Relaxed structures: Y8GeP3Te4

One point defect at a time was put into Y8GeP3Te4: Y vacancy (next to 1 Ge, 2 P and 3 Te); Y interstitial; Te interstitial. The perfect cell has 32 atoms. Its lattice was held, and the atoms relaxed.

A neutral Y vacancy (next to 1 Ge, 2 P and 3 Te) in Y8GeP3Te4 (R-3m), 32-atom cell, relaxed in r2SCAN:
31
Lattice="4.1564 7.1991 0 4.1564 -7.1991 0 -4.1564 2.3997 -14.1021" pbc="T T T"
P -2.073 -1.124 -14.072
P -0.063 2.357 -14.072
Y -0.041 -2.416 -12.656
Y 2.072 1.244 -12.656
Y 0.057 4.766 -12.695
Y -2.105 1.215 -12.566
Te 2.079 -3.564 -10.57
Te 0.013 -0.007 -10.575
Te 4.126 -0.018 -10.57
Te 2.078 3.6 -10.586
Y 0.002 2.393 -8.566
Y 2.085 6.001 -8.566
Y 2.072 -1.197 -8.54
Y 4.158 2.399 -8.547
P -2.075 1.198 -7.059
P 2.081 1.201 -7.039
Ge 0.007 4.795 -7.039
P 4.157 4.796 -7.039
Y 2.078 -3.63 -5.491
Y -0.019 0.011 -5.507
Y 4.183 0.015 -5.491
Y 2.093 3.591 -5.435
Te 4.134 -4.824 -3.513
Te 2.086 -1.204 -3.541
Te 6.244 -1.168 -3.513
Te 4.207 2.371 -3.51
Y 2.092 1.181 -1.553
Y 4.179 4.797 -1.553
Y 4.146 -2.394 -1.531
Ge -0.011 0.006 -0.038
P 2.084 3.596 -0.022

A neutral Y vacancy (next to 1 Ge, 2 P and 3 Te) in Y8GeP3Te4 (R-3m), 32-atom cell, relaxed in PBEsol:
31
Lattice="4.0978 7.0976 0 4.0978 -7.0976 0 -4.0978 2.3659 -13.9199" pbc="T T T"
P -2.043 -1.125 -13.907
P -0.047 2.332 -13.907
Y -0.034 -2.363 -12.472
Y 2.03 1.211 -12.472
Y 0.051 4.702 -12.519
Y -2.082 1.202 -12.416
Te 2.05 -3.516 -10.439
Te 0.001 -0.001 -10.448
Te 4.07 -0.018 -10.439
Te 2.049 3.549 -10.448
Y 0.004 2.352 -8.465
Y 2.063 5.919 -8.465
Y 2.036 -1.176 -8.44
Y 4.099 2.365 -8.442
P -2.045 1.181 -6.967
P 2.053 1.189 -6.944
Ge 0.012 4.725 -6.945
P 4.095 4.725 -6.944
Y 2.044 -3.578 -5.415
Y -0.013 0.008 -5.435
Y 4.12 0.019 -5.415
Y 2.074 3.534 -5.341
Te 2.058 -1.188 -3.494
Te 4.055 -4.772 -3.449
Te 6.16 -1.126 -3.449
Te 4.179 2.319 -3.445
Y 4.094 -2.364 -1.515
Y 2.077 1.175 -1.544
Y 4.119 4.712 -1.544
Ge 8.148 0.027 -0.071
P 2.055 3.545 -0.02

A neutral Y interstitial in Y8GeP3Te4 (R-3m), 32-atom cell, relaxed in r2SCAN:
{"group": "R3m", "cell": {"a": 8.313, "c": 42.306}, "sites": [["Ge", "3a", 0, 0, 0.4999], ["Ge", "3a", 0, 0, 0.9969], ["P", "9b", 0.0027, 0.5014, 0.5003], ["P", "9b", 0.0095, 0.5048, 0.9943], ["Te", "3a", 0, 0, 0.2483], ["Te", "3a", 0, 0, 0.7506], ["Te", "9b", 0.0016, 0.5008, 0.2478], ["Te", "9b", 0.1808, 0.3617, 0.0834], ["Y", "3a", 0, 0, 0.0595], ["Y", "3a", 0, 0, 0.1359], ["Y", "3a", 0, 0, 0.3627], ["Y", "3a", 0, 0, 0.6278], ["Y", "3a", 0, 0, 0.8682], ["Y", "9b", 0.0019, 0.501, 0.6273], ["Y", "9b", 0.0035, 0.5017, 0.8683], ["Y", "9b", 0.0503, 0.5251, 0.3626], ["Y", "9b", 0.169, 0.338, 0.4661]]}

A neutral Y interstitial in Y8GeP3Te4 (R-3m), 32-atom cell, relaxed in PBEsol:
{"group": "R3m", "cell": {"a": 8.196, "c": 41.76}, "sites": [["Ge", "3a", 0, 0, 0.4997], ["Ge", "3a", 0, 0, 0.9969], ["P", "9b", 0.0019, 0.501, 0.5004], ["P", "9b", 0.008, 0.504, 0.9942], ["Te", "3a", 0, 0, 0.2482], ["Te", "3a", 0, 0, 0.7507], ["Te", "9b", 0.0017, 0.5008, 0.2477], ["Te", "9b", 0.1828, 0.3656, 0.0833], ["Y", "3a", 0, 0, 0.06], ["Y", "3a", 0, 0, 0.1356], ["Y", "3a", 0, 0, 0.3623], ["Y", "3a", 0, 0, 0.6276], ["Y", "3a", 0, 0, 0.8684], ["Y", "9b", 0.0007, 0.5004, 0.6269], ["Y", "9b", 0.0036, 0.5018, 0.8685], ["Y", "9b", 0.0483, 0.5241, 0.363], ["Y", "9b", 0.1701, 0.3401, 0.466]]}

A neutral Te interstitial in Y8GeP3Te4 (R-3m), 32-atom cell, relaxed in r2SCAN:
33
Lattice="4.1564 7.1991 0 4.1564 -7.1991 0 -4.1564 2.3997 -14.1021" pbc="T T T"
Ge -0.012 -4.745 -14.01
P 2.068 -1.143 -14.026
P 2.133 5.862 -13.971
Te 0.254 2.521 -13.939
Y 0.08 -2.326 -12.506
Y 0.057 5.017 -12.458
Y 2.286 1.076 -12.396
Y -2.062 1.106 -12.335
Te 0.112 0.008 -10.494
Te -1.996 3.625 -10.528
Te 2.167 3.615 -10.543
Te 0.092 7.218 -10.378
Y 2.14 -1.189 -8.515
Y 0.102 2.415 -8.55
Y 4.226 2.463 -8.503
Y 2.209 5.997 -8.529
P -1.986 1.222 -7.075
P 2.158 1.231 -7.054
Ge 0.105 4.811 -7.07
P 0.084 -2.369 -7.04
Y 2.153 -3.587 -5.605
Y 0.068 0.027 -5.585
Y 4.258 0.029 -5.602
Y 2.192 3.632 -5.563
Te 2.161 -1.173 -3.802
Te 4.26 2.401 -3.595
Te 0.081 2.496 -3.599
Te 6.255 -1.166 -3.501
Y 6.41 1.364 -1.601
Y 2.12 1.459 -1.611
Y 4.058 4.662 -1.556
Y 4.012 -2.391 -1.489
P 1.79 -0.974 -0.808

A neutral Te interstitial in Y8GeP3Te4 (R-3m), 32-atom cell, relaxed in PBEsol:
33
Lattice="4.0978 7.0976 0 4.0978 -7.0976 0 -4.0978 2.3659 -13.9199" pbc="T T T"
P 2.041 -1.133 -13.854
Ge 0.002 -4.686 -13.845
Te 0.244 2.484 -13.762
P 2.096 5.808 -13.799
Y 0.073 -2.285 -12.345
Y 0.052 4.953 -12.298
Y 2.244 1.054 -12.231
Y -2.019 1.093 -12.134
Te -1.972 3.588 -10.388
Te 2.129 3.565 -10.417
Te 0.119 0.001 -10.35
Te 4.181 0.02 -10.229
Y 0.094 2.376 -8.45
Y 2.102 -1.167 -8.402
Y 4.161 2.436 -8.398
Y 2.181 5.917 -8.427
P -1.965 1.21 -6.987
P 2.122 1.219 -6.961
Ge 0.1 4.743 -6.972
P 0.081 -2.331 -6.942
Y 2.112 -3.538 -5.518
Y 0.058 0.034 -5.506
Y 4.191 0.038 -5.525
Y 2.168 3.582 -5.481
Te 2.116 -1.145 -3.721
Te 4.199 2.358 -3.559
Te 0.084 2.462 -3.566
Te 6.158 -1.14 -3.465
Y 2.093 1.418 -1.601
Y 6.316 1.359 -1.592
Y 3.991 4.586 -1.564
Y 4.007 -2.373 -1.486
P 1.809 -1.021 -0.784
